Relaxed structures: Al2PSb

The amount of Si in Al2PSb was varied, by putting it in place of one P atom in cells of 36 and 16 atoms. In each cell the atoms and the lattice relaxed.

Si substituting for P in Al2PSb (P3m1), 11.1% Si, relaxed in PBEsol (VASP):
{"group": "R3m", "cell": {"a": 12.24, "c": 20.51}, "sites": [["Al", "3a", 0, 0, 0.0455], ["Al", "3a", 0, 0, 0.3797], ["Al", "3a", 0, 0, 0.7128], ["Al", "9b", 0.1099, 0.555, 0.8981], ["Al", "9b", 0.1105, 0.5553, 0.2308], ["Al", "9b", 0.1106, 0.5553, 0.5635], ["Al", "18c", 0.0007, 0.3321, 0.045], ["P", "3a", 0, 0, 0.2637], ["P", "3a", 0, 0, 0.5965], ["P", "18c", 0.0006, 0.3325, 0.2627], ["Sb", "9b", 0.1091, 0.5546, 0.4323], ["Sb", "9b", 0.1098, 0.5549, 0.0997], ["Sb", "9b", 0.1108, 0.2215, 0.1014], ["Si", "3a", 0, 0, 0.9283]]}

Si substituting for P in Al2PSb (P3m1), 25% Si, relaxed in PBEsol (VASP):
16
Lattice="-2.032 6.9146 -3.5188 2.0313 6.9146 3.5191 8.1298 -0.0005 -0.0018" pbc="T T T"
Al 2.022 3.706 -1.168
Al 6.106 3.714 -1.155
Si 2.02 6.1 -1.166
P 6.106 6.081 -1.155
Al 2.048 10.591 -1.182
Al 6.084 10.629 -1.192
Sb 4.067 2.498 -0.028
Sb 8.128 2.48 -0.001
Al 4.064 6.713 -0.006
Al -0.001 6.763 0
Sb 4.089 9.412 0.011
Sb 8.108 9.475 0.011
Al 4.069 13.628 0.003
Al 8.125 13.614 0.001
P 4.075 6.057 2.339
P 8.117 6.081 2.327
